Na2CrO4 (I-42m)

The starting structure is a calculated one from the Alexandria database (agm003440330).

Method
Our DFT code relaxed the cell in HSE06, with our DFT code's soft PAW datasets, plane waves to 420 eV, Gaussian smearing of 0.02 eV. A copy was also relaxed with r2SCAN (our DFT code), the machine-learned potential PET-OMat-S and r2SCAN+rVV10 (our DFT code).

Computing times, on virtual CPUs of a shared AMD EPYC server
Method | k-points | One run
HSE06 (our DFT code) | 6×6×6 | 82 s on 2 CPUs
HSE06 (VASP) | 3×3×3 | not given
r2SCAN (our DFT code) | 6×6×6 | 31 s on 1 CPU
r2SCAN+rVV10 (our DFT code) | 6×6×6 | 15 s on 1 CPU
HSE12s (our DFT code) | 3×3×3 | 31 s on 1 CPU
PET-OMat-S | n/a | under 1 s on 1 CPU
One run is the wall time to compute the 7-atom cell from scratch, at fixed geometry with those k-points, plus any analysis of its bands, orbitals and charges, which differs between methods. Semilocal runs correct the energies, forces and stresses of HSE06 (VASP) and HSE12s (our DFT code) for a coarse k-mesh, and a single run's time leaves them out.

The properties listed below are for a state with no moment on Cr.

Structure
data_Na2CrO4
_symmetry_space_group_name_H-M 'I-42m'
_symmetry_Int_Tables_number 121
_cell_length_a 5.502
_cell_length_b 5.502
_cell_length_c 8.164
_cell_angle_alpha 90
_cell_angle_beta 90
_cell_angle_gamma 90
loop_
_atom_site_label
_atom_site_fract_x
_atom_site_fract_y
_atom_site_fract_z
O1 0.1712 0.1712 0.1144
Na1 0 0.5 0.25
Cr1 0 0 0

Na has 4 O at 2.32 Å; Cr has 4 O at 1.63 Å.

Properties
Property | Method and value
Band gap (eV) | HSE06 gives 4.65, r2SCAN gives 3.33, r2SCAN+rVV10 gives 3.32
Formation energy (eV/atom) | HSE06 gives −1.757, r2SCAN gives −2.013, r2SCAN+rVV10 gives −2.017
Volume per atom (Å³) | HSE06 gives 17.65, r2SCAN gives 17.35, PET-OMat-S gives 18.17, r2SCAN+rVV10 gives 17.03
Bulk modulus (GPa) | PET-OMat-S gives 27
Harmonic-mean electron mass (m_e) | r2SCAN gives 3.214, r2SCAN+rVV10 gives 3.136
Shear modulus (GPa) | PET-OMat-S gives 7
Debye temperature from elasticity (K) | PET-OMat-S gives 233
Highest TO phonon at Γ (cm⁻¹) | PET-OMat-S gives 882

In HSE06 the gap is nearly direct; the valence edge is mainly O p.

Stability
At 0 K, PBEsol in our DFT code finds no imaginary vibration at the zone centre.